Relaxed structures: Ba3Nb2O8

A uniaxial stress strained Ba3Nb2O8 along [1-100]. Positive strain is tensile. The atoms and the rest of the lattice relaxed, so that the only stress is the imposed one.

Ba3Nb2O8 (R-3m), +1.5% uniaxial strain along [1-100], relaxed in r2SCAN (VASP):
{"group": "C2/m", "cell": {"a": 10.653, "b": 6.032, "c": 7.944, "beta": 116.76}, "sites": [["Ba", "2a", 0, 0, 0], ["Ba", "4i", 0.1994, 0, 0.5967], ["Nb", "4i", 0.0949, 0.5, 0.7829], ["O", "4i", 0.1792, 0.5, 0.0418], ["O", "4i", 0.2312, 0.5, 0.6975], ["O", "8j", 0.0168, 0.2497, 0.3039]]}

Ba3Nb2O8 (R-3m), +1.5% uniaxial strain along [1-100], relaxed in PBE (GPAW):
{"group": "C2/m", "cell": {"a": 10.786, "b": 6.108, "c": 7.978, "beta": 116.79}, "sites": [["Ba", "2a", 0, 0, 0], ["Ba", "4i", 0.1986, 0, 0.5974], ["Nb", "4i", 0.0948, 0.5, 0.7825], ["O", "4i", 0.1778, 0.5, 0.0394], ["O", "4i", 0.2304, 0.5, 0.6987], ["O", "8j", 0.0149, 0.2515, 0.303]]}

Ba3Nb2O8 (R-3m), +3% uniaxial strain along [1-100], relaxed in r2SCAN (VASP):
{"group": "C2/m", "cell": {"a": 10.811, "b": 6.006, "c": 7.951, "beta": 117.23}, "sites": [["Ba", "2a", 0, 0, 0], ["Ba", "4i", 0.1989, 0, 0.5958], ["Nb", "4i", 0.0956, 0.5, 0.7828], ["O", "4i", 0.1778, 0.5, 0.0422], ["O", "4i", 0.2308, 0.5, 0.6988], ["O", "8j", 0.0153, 0.2489, 0.304]]}

Ba3Nb2O8 (R-3m), +3% uniaxial strain along [1-100], relaxed in PBE (GPAW):
{"group": "C2/m", "cell": {"a": 10.946, "b": 6.083, "c": 7.961, "beta": 116.94}, "sites": [["Ba", "2a", 0, 0, 0], ["Ba", "4i", 0.196, 0, 0.5961], ["Nb", "4i", 0.0962, 0.5, 0.7827], ["O", "4i", 0.1758, 0.5, 0.0401], ["O", "4i", 0.231, 0.5, 0.7001], ["O", "8j", 0.0116, 0.2499, 0.3029]]}

Ba3Nb2O8 (R-3m), +4.5% uniaxial strain along [1-100], relaxed in r2SCAN (VASP) (doubtful):
{"group": "C2/m", "cell": {"a": 10.967, "b": 5.983, "c": 7.95, "beta": 117.58}, "sites": [["Ba", "2a", 0, 0, 0], ["Ba", "4i", 0.1976, 0, 0.5947], ["Nb", "4i", 0.0965, 0.5, 0.7828], ["O", "4i", 0.1764, 0.5, 0.0427], ["O", "4i", 0.2307, 0.5, 0.7], ["O", "8j", 0.0132, 0.2479, 0.304]]}

Ba3Nb2O8 (R-3m), +4.5% uniaxial strain along [1-100], relaxed in PBE (GPAW):
{"group": "C2/m", "cell": {"a": 11.106, "b": 6.065, "c": 7.917, "beta": 116.68}, "sites": [["Ba", "2a", 0, 0, 0], ["Ba", "4i", 0.191, 0, 0.5943], ["Nb", "4i", 0.0989, 0.5, 0.7838], ["O", "4i", 0.1743, 0.5, 0.0418], ["O", "4i", 0.2328, 0.5, 0.7012], ["O", "8j", 0.0056, 0.2479, 0.3018]]}

Ba3Nb2O8 (R-3m), +4.5% uniaxial strain along [1-100], other dimensions held, relaxed in r2SCAN (VASP):
{"group": "C2/m", "cell": {"a": 10.968, "b": 6.06, "c": 8.002, "beta": 117.19}, "sites": [["Ba", "2a", 0, 0, 0], ["Ba", "4i", 0.1966, 0, 0.5955], ["Nb", "4i", 0.0963, 0.5, 0.7835], ["O", "4i", 0.1765, 0.5, 0.0415], ["O", "4i", 0.2304, 0.5, 0.7004], ["O", "8j", 0.0124, 0.2495, 0.3028]]}

Ba3Nb2O8 (R-3m), +4.5% uniaxial strain along [1-100], other dimensions held, relaxed in PBE (GPAW):
{"group": "C2/m", "cell": {"a": 11.105, "b": 6.136, "c": 8.048, "beta": 117.39}, "sites": [["Ba", "2a", 0, 0, 0], ["Ba", "4i", 0.1945, 0, 0.5962], ["Nb", "4i", 0.097, 0.5, 0.7835], ["O", "4i", 0.176, 0.5, 0.0395], ["O", "4i", 0.2304, 0.5, 0.7024], ["O", "8j", 0.0096, 0.2509, 0.3017]]}
